Crystal record: WTeSe6 (R-3)

WTeSe6 was derived from WTeS6 (R-3; itself made from WTeO6 by substitution) by replacing S by Se.

Method
PBE: plane-wave DFT (VASP), gave the structure
PET-OMAD-S: machine-learned potential, relaxed for itself

Computing times, on virtual CPUs of a shared server
Method | k-points | One run
PBE (VASP) | 7×7×7 | 3.5 min on 1 CPU
r2SCAN (VASP) | 7×7×7 | 4.1 min on 2 CPUs
PET-OMAD-S | n/a | under 1 s on 1 CPU
One run is the wall time to compute the 8-atom cell from scratch, at fixed geometry with those k-points, plus any analysis of its bands, orbitals and charges, which differs between methods.

A machine-learned potential finds that this structure, once disturbed, distorts and gains at least 24 meV per atom. The density of states is a broadened average over interpolated bands, and can be 20% or more from the value at the Fermi level itself.

Properties
Formation energy (eV/atom): PBE gives 0.011
Volume per atom (Å³): PBE gives 25.47, PET-OMAD-S gives 23.76
Bulk modulus (GPa): PET-OMAD-S gives 47
Density of states at E_F (states/eV per atom): PBE gives 0.59

It has no band gap in PBE, and the states at the Fermi level are mainly Se p and W d.

Stability
At 0 K, PET-OMAD-S finds it unstable, with imaginary vibration in a supercell of 64 atoms (down to 32i cm⁻¹).

Structure
{"space_group": "R-3 (No. 148, hexagonal axes)", "abc_angstrom": [6.97, 6.97, 14.526], "angles": [90, 90, 120], "sites": [["Se", "18f", 0.3346, 0.0741, 0.0921], ["Te", "3b", 0, 0, 0.5], ["W", "3a", 0, 0, 0]]}